Computed properties of Sr2GaPN4 (P4mm)

This crystal was modelled from Sr2GaVN4 (P4mm; itself made from SrTiN2 by substitution) by replacing V by P.

The geometry is from PBEsol (VASP, 520 eV cutoff) under symmetry constraints. Values from the machine-learned potential PET-OMat-S follow a separate relaxation.

Computing times, on virtual CPUs of a shared server
Method | k-points | One run
PBEsol (VASP) | 10×10×5 | 2.4 min on 1 CPU
PET-OMat-S | n/a | under 1 s on 1 CPU
One run is the wall time to compute the 8-atom cell from scratch, at fixed geometry with those k-points, plus any analysis of its bands, orbitals and charges, which differs between methods.

A machine-learned potential finds that this structure, once disturbed, distorts and gains at least 305 meV per atom. The density of states is a broadened average over interpolated bands, and can be 20% or more from the value at the Fermi level itself. The formation energy's elemental references include orthorhombic P.

The crystal is tetragonal (P4mm). Its primitive cell in POSCAR format:
Sr2GaPN4
1.0
3.7174 0 0
0 3.7174 0
0 0 7.6186
N P Ga Sr
4 1 1 2
Direct
0 0 0.8146
0.5 0.5 0.1547
0 0.5 0.5216
0.5 0 0.5216
0 0 0.604
0.5 0.5 0.4025
0 0 0.1554
0.5 0.5 0.8255

Property | PBEsol | PET-OMat-S
Formation energy (eV/atom) | −0.615 | −0.500
Volume per atom (Å³) | 13.16 | 13.62
Density of states at E_F (states/eV per atom) | 0.25 | n/a

It has no band gap in PBEsol, and the states at the Fermi level are mainly N p.

At 0 K, PET-OMat-S finds it unstable, with imaginary vibration at the zone centre (down to 340i cm⁻¹).